Computed properties of Hf2Ta3Nb3C8 (C2/m)

The starting structure is that of TaC (Fm-3m), with 1/4 of the Ta replaced by Hf and 3/8 of the Ta replaced by Nb in one ordered arrangement.

The geometry is from r2SCAN (our DFT code, 500 eV cutoff) under symmetry constraints. Values from PBEsol (our DFT code), the machine-learned potential PET-OMat-S and the hybrid HSE12 (our DFT code) follow a separate relaxation.

Computing times, on virtual CPUs of a shared AMD EPYC server
Method | k-points | One run
r2SCAN (our DFT code) | 6×6×6 | 2 min on 2 CPUs
r2SCAN (VASP) | 6×6×6 | not given
PBEsol (our DFT code) | 6×6×6 | 1.8 min on 1 CPU
r2SCAN+SOC (our DFT code) | 6×6×6 | 3.3 min on 8 CPUs
HSE06 (our DFT code) | 6×6×6 | 1.8 min on 8 CPUs
HSE12 (our DFT code) | 6×6×6 | 90 s on 8 CPUs
PET-OMat-S | n/a | under 1 s on 1 CPU
One run is the wall time to compute the 16-atom cell from scratch, at fixed geometry with those k-points, plus any analysis of its bands, orbitals and charges, which differs between methods.

The formation energy's elemental references include diamond-cubic C. HSE12 tends to make a metal's bands too wide and its moments too large, so a GGA is often nearer to measurement. HSE12 is a refit of the screened hybrid HSE06, with more exact exchange. The density of states is a broadened average over interpolated bands, and can be 20% or more from the value at the Fermi level itself.

data_Hf2Ta3Nb3C8
_symmetry_space_group_name_H-M 'C2/m'
_symmetry_Int_Tables_number 12
_cell_length_a 11.044
_cell_length_b 6.372
_cell_length_c 6.382
_cell_angle_alpha 90
_cell_angle_beta 125.29
_cell_angle_gamma 90
loop_
_atom_site_label
_atom_site_fract_x
_atom_site_fract_y
_atom_site_fract_z
C1 0.7515 0 0.2479
C2 0.4983 0.2515 0.2497
C3 0.25 0 0.2464
Nb1 0.25 0.25 0
Nb2 0 0.5 0
Hf1 0.25 0.25 0.5
Ta1 0 0 0
Ta2 0 0 0.5
Ta3 0 0.5 0.5

At 0 K, PBEsol finds no imaginary vibration at the zone centre.

Formation energy (eV/atom): r2SCAN gives −0.842, PBEsol gives −0.765, PET-OMat-S gives −0.710
Bulk modulus (GPa): PBEsol gives 312, PET-OMat-S gives 281
Density of states within 0.4 eV of E_F (states/eV per atom): r2SCAN gives 0.31, PBEsol gives 0.32, HSE12 gives 0.25
Shear modulus (GPa): PBEsol gives 218, PET-OMat-S gives 177